Relaxed structures: KIn2ClBr2

In KIn2ClBr2, one K atom in 5 was replaced by Ca, Rb or Sr. All runs used one cell of 30 atoms, in which the atoms and the lattice relaxed.

KIn2ClBr2 (I4/mmm), relaxed in BLYP (Quantum ESPRESSO):
{"group": "I4/mmm", "cell": {"a": 4.799, "c": 20.468}, "sites": [["Br", "4e", 0, 0, 0.1629], ["Cl", "2b", 0, 0, 0.5], ["In", "4e", 0, 0, 0.339], ["K", "2a", 0, 0, 0]]}

KIn2ClBr2 (I4/mmm), relaxed in LAK (VASP):
{"group": "I4/mmm", "cell": {"a": 4.693, "c": 20.007}, "sites": [["Br", "4e", 0, 0, 0.1597], ["Cl", "2b", 0, 0, 0.5], ["In", "4e", 0, 0, 0.3394], ["K", "2a", 0, 0, 0]]}

Ca substituting for K in KIn2ClBr2 (I4/mmm), 1 in 5, relaxed in r2SCAN (VASP):
{"group": "I4/m", "cell": {"a": 10.326, "c": 19.752}, "sites": [["Br", "4e", 0, 0, 0.1472], ["Br", "16i", 0.0961, 0.3022, 0.338], ["Ca", "2a", 0, 0, 0], ["Cl", "2b", 0, 0, 0.5], ["Cl", "8h", 0.082, 0.26, 0], ["In", "4e", 0, 0, 0.3351], ["In", "16i", 0.0995, 0.2975, 0.1679], ["K", "8h", 0.1135, 0.2966, 0.5]]}

Ca substituting for K in KIn2ClBr2 (I4/mmm), 1 in 5, relaxed in PBEsol (VASP):
{"group": "I4/m", "cell": {"a": 10.176, "c": 19.327}, "sites": [["Br", "4e", 0, 0, 0.1505], ["Br", "16i", 0.0983, 0.3, 0.3352], ["Ca", "2a", 0, 0, 0], ["Cl", "2b", 0, 0, 0.5], ["Cl", "8h", 0.0813, 0.2605, 0], ["In", "4e", 0, 0, 0.3344], ["In", "16i", 0.0989, 0.2987, 0.1671], ["K", "8h", 0.1136, 0.2955, 0.5]]}

Ca substituting for K in KIn2ClBr2 (I4/mmm), 1 in 5, relaxed in BLYP (Quantum ESPRESSO):
{"group": "I4/m", "cell": {"a": 10.829, "c": 20.408}, "sites": [["Br", "4e", 0, 0, 0.1474], ["Br", "16i", 0.097, 0.3006, 0.3394], ["Ca", "2a", 0, 0, 0], ["Cl", "2b", 0, 0, 0.5], ["Cl", "8h", 0.0712, 0.2517, 0], ["In", "4e", 0, 0, 0.3416], ["In", "16i", 0.0947, 0.299, 0.1673], ["K", "8h", 0.1371, 0.2903, 0.5]]}

Ca substituting for K in KIn2ClBr2 (I4/mmm), 1 in 5, relaxed in LAK (VASP):
{"group": "I4/m", "cell": {"a": 10.59, "c": 20.029}, "sites": [["Br", "4e", 0, 0, 0.1452], ["Br", "16i", 0.0934, 0.3046, 0.3429], ["Ca", "2a", 0, 0, 0], ["Cl", "2b", 0, 0, 0.5], ["Cl", "8h", 0.07, 0.2542, 0], ["In", "4e", 0, 0, 0.339], ["In", "16i", 0.0958, 0.2979, 0.1669], ["K", "8h", 0.1356, 0.2877, 0.5]]}

Rb substituting for K in KIn2ClBr2 (I4/mmm), 1 in 5, relaxed in r2SCAN (VASP):
{"group": "I4/m", "cell": {"a": 10.348, "c": 19.731}, "sites": [["Br", "4e", 0, 0, 0.1711], ["Br", "16i", 0.0995, 0.3012, 0.3344], ["Cl", "2b", 0, 0, 0.5], ["Cl", "8h", 0.102, 0.3069, 0], ["In", "4e", 0, 0, 0.3386], ["In", "16i", 0.1006, 0.301, 0.1628], ["K", "8h", 0.1008, 0.2987, 0.5], ["Rb", "2a", 0, 0, 0]]}

Rb substituting for K in KIn2ClBr2 (I4/mmm), 1 in 5, relaxed in PBEsol (VASP):
{"group": "I4/m", "cell": {"a": 10.181, "c": 19.41}, "sites": [["Br", "4e", 0, 0, 0.1719], ["Br", "16i", 0.0999, 0.3007, 0.3325], ["Cl", "2b", 0, 0, 0.5], ["Cl", "8h", 0.1019, 0.3064, 0], ["In", "4e", 0, 0, 0.3387], ["In", "16i", 0.1006, 0.3008, 0.1629], ["K", "8h", 0.1009, 0.2989, 0.5], ["Rb", "2a", 0, 0, 0]]}

Rb substituting for K in KIn2ClBr2 (I4/mmm), 1 in 5, relaxed in BLYP (Quantum ESPRESSO):
{"group": "I4/m", "cell": {"a": 10.751, "c": 20.546}, "sites": [["Br", "4e", 0, 0, 0.1684], ["Br", "16i", 0.1002, 0.3009, 0.3371], ["Cl", "2b", 0, 0, 0.5], ["Cl", "8h", 0.1027, 0.3055, 0], ["In", "4e", 0, 0, 0.339], ["In", "16i", 0.1007, 0.3014, 0.1612], ["K", "8h", 0.0984, 0.2985, 0.5], ["Rb", "2a", 0, 0, 0]]}

Rb substituting for K in KIn2ClBr2 (I4/mmm), 1 in 5, relaxed in LAK (VASP):
{"group": "I4/m", "cell": {"a": 10.515, "c": 20.066}, "sites": [["Br", "4e", 0, 0, 0.1666], ["Br", "16i", 0.1002, 0.3008, 0.3398], ["Cl", "2b", 0, 0, 0.5], ["Cl", "8h", 0.1016, 0.3069, 0], ["In", "4e", 0, 0, 0.3395], ["In", "16i", 0.099, 0.3025, 0.1609], ["K", "8h", 0.1001, 0.2978, 0.5], ["Rb", "2a", 0, 0, 0]]}

Sr substituting for K in KIn2ClBr2 (I4/mmm), 1 in 5, relaxed in r2SCAN (VASP):
{"group": "I4/m", "cell": {"a": 10.323, "c": 19.845}, "sites": [["Br", "4e", 0, 0, 0.1537], ["Br", "16i", 0.0982, 0.3012, 0.3379], ["Cl", "2b", 0, 0, 0.5], ["Cl", "8h", 0.0907, 0.2733, 0], ["In", "4e", 0, 0, 0.3366], ["In", "16i", 0.101, 0.3001, 0.1687], ["K", "8h", 0.0998, 0.2998, 0.5], ["Sr", "2a", 0, 0, 0]]}

Sr substituting for K in KIn2ClBr2 (I4/mmm), 1 in 5, relaxed in PBEsol (VASP):
{"group": "I4/m", "cell": {"a": 10.171, "c": 19.434}, "sites": [["Br", "4e", 0, 0, 0.1562], ["Br", "16i", 0.0995, 0.3001, 0.3353], ["Cl", "2b", 0, 0, 0.5], ["Cl", "8h", 0.0906, 0.2737, 0], ["In", "4e", 0, 0, 0.3362], ["In", "16i", 0.1005, 0.3005, 0.1678], ["K", "8h", 0.0994, 0.2994, 0.5], ["Sr", "2a", 0, 0, 0]]}

Sr substituting for K in KIn2ClBr2 (I4/mmm), 1 in 5, relaxed in BLYP (Quantum ESPRESSO):
{"group": "I4/m", "cell": {"a": 10.804, "c": 20.561}, "sites": [["Br", "4e", 0, 0, 0.1525], ["Br", "16i", 0.0979, 0.3005, 0.3392], ["Cl", "2b", 0, 0, 0.5], ["Cl", "8h", 0.0814, 0.2649, 0], ["In", "4e", 0, 0, 0.3416], ["In", "16i", 0.0982, 0.3008, 0.1679], ["K", "8h", 0.1229, 0.2944, 0.5], ["Sr", "2a", 0, 0, 0]]}

Sr substituting for K in KIn2ClBr2 (I4/mmm), 1 in 5, relaxed in LAK (VASP):
{"group": "I4/m", "cell": {"a": 10.508, "c": 20.291}, "sites": [["Br", "4e", 0, 0, 0.1501], ["Br", "16i", 0.0957, 0.3037, 0.3432], ["Cl", "2b", 0, 0, 0.5], ["Cl", "8h", 0.0872, 0.2702, 0], ["In", "4e", 0, 0, 0.3389], ["In", "16i", 0.1022, 0.2997, 0.1664], ["K", "8h", 0.1101, 0.2967, 0.5], ["Sr", "2a", 0, 0, 0]]}
